Trigonal Ni3Y2S2 from first principles

This crystal was built from Ni3In2S2 (R-3m) by replacing In by Y.

We optimised the atoms and lattice with plane-wave PBEsol in our DFT code, keeping the symmetry. For comparison we relaxed it with the machine-learned potential MACE-MPA-0, r2SCAN (our DFT code) and PBE (VASP).

Computing times, on virtual CPUs of a shared Intel Xeon (Granite Rapids) server
Method | k-points | One run
PBEsol (our DFT code) | 8×8×8 | 48 s on 1 CPU
PBE (VASP) | 8×8×8 | not given
r2SCAN (our DFT code) | 8×8×8 | 63 s on 1 CPU
MACE-MPA-0 | n/a | under 1 s on 1 CPU
One run is the wall time to compute the 7-atom cell from scratch, at fixed geometry with those k-points, plus any analysis of its bands, orbitals and charges, which differs between methods.

The density of states is a broadened average over interpolated bands, and can be 20% or more from the value at the Fermi level itself. The orbitals' densities at the program's own Fermi level add up to more than the PBEsol density of states. Two such values in three are over 10% too low, and some by half. The properties listed below are for a state with no moment on Ni. The formation energy's elemental references include the S8 molecule.

Property | Method and value
Formation energy (eV/atom) | PBEsol gives −0.882, MACE-MPA-0 gives −0.757, r2SCAN gives −0.911, PBE gives −0.810
Volume per atom (Å³) | PBEsol gives 16.35, MACE-MPA-0 gives 17.51, r2SCAN gives 16.88, PBE gives 17.14
Bulk modulus (GPa) | PBEsol gives 92, MACE-MPA-0 gives 75
Density of states at E_F (states/eV per atom) | PBEsol gives 0.35, r2SCAN gives 0.32, PBE gives 0.38
Shear modulus (GPa) | PBEsol gives 43, MACE-MPA-0 gives 27
Debye temperature from elasticity (K) | PBEsol gives 348, MACE-MPA-0 gives 281
Highest phonon at Γ (cm⁻¹) | PBEsol gives 359, MACE-MPA-0 gives 279

It has no band gap in PBEsol, and the states at the Fermi level are mainly Y d and Ni d.

At 0 K, PBEsol finds it unstable, with imaginary vibration at the zone centre (down to 48i cm⁻¹).

The crystal is trigonal, R-3m (No. 166, hexagonal axes), with a = 5.300 Å, c = 14.112 Å. Its sites are S 6c (0, 0, 0.2781); Ni 9d (0, 1/2, 1/2); Y 3b (0, 0, 1/2), 3a (0, 0, 0).